Magnetic moments of RbSrCrO3 (Cmce)

The starting structure is that of KBaFeO3 (Cmce), with Fe replaced by Cr, Ba replaced by Sr, and K replaced by Rb.

Method
VASP relaxed the atoms and the lattice in PBE+U, with PBE PAW potentials (O, Cr_pv, Rb_sv, Sr_sv), a 520 eV cutoff, Gaussian smearing of 0.05 eV, U = 3.7 eV on Cr d and 5×5×2 k-points along the computed cell's own vectors. r2SCAN was run once at that geometry, with no U, from the same starting spins. Its potential for Cr has the 3p shell in the core. The spins are collinear and spin–orbit coupling is left out, so no moment has an orbital part. An atom's moment is the part within a sphere round it, so the atoms' moments needn't add up to the cell's. In a test, such moments on V to Ni lay typically 0.2 to 0.4 μB from measured ordered moments. In a test, a search of spin orders like the one below ended with antiparallel spins for three in four known antiferromagnets, and with parallel ones for seven in eight ferromagnets.

Computing times, on virtual CPUs of a shared Intel Xeon server
Method | k-points | Work | Runs | Total CPU time
PBE+U (VASP) | 5×5×2 | 1 cell of 24 atoms, relaxed | 8 | 7.1 h
r2SCAN (VASP) | 5×5×2 | 1 cell of 24 atoms, fixed geometry | 1 | 92 min
A total includes any relaxation, mostly from another method's geometry, and further runs for band edges, spin states, other properties or references, whose cells and meshes can differ.

A machine-learned potential finds that the relaxed structure, once disturbed, distorts and gains about 7 meV per atom or more. The PBE+U formation energy is against the pure elements, each relaxed by the same method but with no U on Cr. It includes the fitted corrections of Wang et al. (2021) that the Materials Project uses: −0.687 eV for each O and −1.999 eV for each Cr. In a test on known compounds, such values lay typically 0.05 eV per atom from measured enthalpies, and over 0.18 in one case of ten. It doesn't show whether the crystal is stable against other compounds.

Structure
The crystal is orthorhombic (Cmce). Its 24-atom cell in extended XYZ format, in Å:
24
Lattice="2.8704 -5.7344 0 2.8704 5.7344 0 0 0 12.7513" pbc="T T T"
O 1.435 -2.312 3.188
O 1.435 2.312 9.563
O 4.306 2.312 9.563
O 4.306 -2.312 3.188
O 2.87 -4.839 4.945
O 2.87 4.839 7.807
O 2.87 -0.895 11.32
O 2.87 3.65 0.494
O 2.87 -2.085 5.882
O 2.87 2.085 6.87
O 2.87 -3.65 12.257
O 2.87 0.895 1.431
Cr 2.87 -2.67 10.649
Cr 2.87 3.065 8.478
Cr 2.87 2.67 2.102
Cr 2.87 -3.065 4.273
Rb 2.87 -5.343 1.843
Rb 2.87 5.343 10.908
Rb 2.87 -0.392 8.219
Rb 2.87 0.392 4.532
Sr 2.87 4.089 5.411
Sr 2.87 1.646 11.787
Sr 2.87 -1.646 0.965
Sr 2.87 -4.089 7.34

Spin moments in μB, in the same order of atoms:
PBE+U: 0.00 0.00 0.00 0.00 −0.02 0.02 −0.02 0.01 −0.01 0.01 −0.01 0.02 2.82 −2.82 −2.82 2.82 0.00 0.00 0.00 0.00 0.00 0.00 0.00 0.00
r2SCAN: 0.00 0.00 0.00 0.00 0.00 0.00 0.00 −0.03 0.03 −0.03 0.03 0.00 2.68 −2.68 −2.68 2.68 0.00 0.00 0.00 0.00 0.00 0.00 0.00 0.00

Results
Property | Method and value
Net spin moment of the 24-atom cell | PBE+U gives 0.00 μB, r2SCAN gives 0.00 μB
Formation energy | PBE+U gives −2.269 eV/atom
Volume | PBE+U gives 17.49 Å³ per atom

In PBE+U the state given has antiparallel spins that cancel, and a gap at the computed k-points. Its spins started with sizes of 4 μB on Cr. The crystal was first relaxed from a start with parallel spins, and two other patterns of signs were then tried at that geometry. The lower lay 18 meV per atom of Cr below the first state, so it was relaxed in its turn and is the one given. The first had parallel spins, with a net moment of 12.00 μB for this cell. An order that wasn't tried may lie lower. The relaxation kept the symmetry of the atoms and their starting spins. Any distortions of under 0.02 Å were then averaged out.